Orthorhombic CsSnBr2I from first principles

This crystal was modelled from CsPbBr2I (Pmma; itself made from CsPbBr3 by substitution) by replacing Pb by Sn.

How was it computed?
Quantum ESPRESSO relaxed the cell in PBE, with PseudoDojo 0.4.1 norm-conserving PBE pseudopotentials, cutoffs of 80 Ry for the orbitals and 320 Ry for the density, and Gaussian smearing of 0.02 eV. That geometry also served for the hybrid HSE06@PBE (GPAW). A copy was also relaxed with the machine-learned potential PET-MAD-S 1.6.

Computing times, on virtual CPUs of a shared server
Method | k-points | One run
PBE (Quantum ESPRESSO) | 3×4×3 | 2.7 min on 6 CPUs
HSE06@PBE (GPAW) | 2×3×2 | not given
PET-MAD-S 1.6 | n/a | under 1 s on 1 CPU
One run is the wall time to compute the 10-atom cell from scratch, at fixed geometry with those k-points, plus any analysis of its bands, orbitals and charges, which differs between methods.

A machine-learned potential finds that this structure, once disturbed, distorts and gains at least 7 meV per atom. Spin-orbit coupling is left out of the properties listed below, though the crystal holds I. The formation energy's elemental references include the Br2 molecule and the I2 molecule.

Where are the atoms?
The crystal is orthorhombic (Pmma). Its primitive cell in POSCAR format:
CsSnBr2I
1.0
8.5939 0 0
0 5.893 0
0 0 8.6967
Br I Cs Sn
4 2 2 2
Direct
0.75 0 0.2155
0 0.5 0
0.5 0.5 0
0.25 0 0.7845
0.5 0.5 0.5
0 0.5 0.5
0.75 0 0.7734
0.25 0 0.2266
0.75 0.5 0.2349
0.25 0.5 0.7651

What is known of its stability?
At 0 K, PET-MAD-S 1.6 finds a vibration that is very soft or unstable.

What does the calculation predict?
Band gap (eV): PBE gives 0.60, HSE06@PBE gives 0.99
Formation energy (eV/atom): PBE gives −1.245, PET-MAD-S 1.6 gives −1.385
Volume per atom (Å³): PBE gives 44.04, PET-MAD-S 1.6 gives 42.30
Bulk modulus (GPa): PET-MAD-S 1.6 gives 19

In PBE the gap is direct; the valence edge is mainly Sn s, Br p and I p; the conduction edge is mainly Sn p. Local-orbital PBEsol+D3 in the program SIESTA disagrees on the band gap, giving 0.00 eV.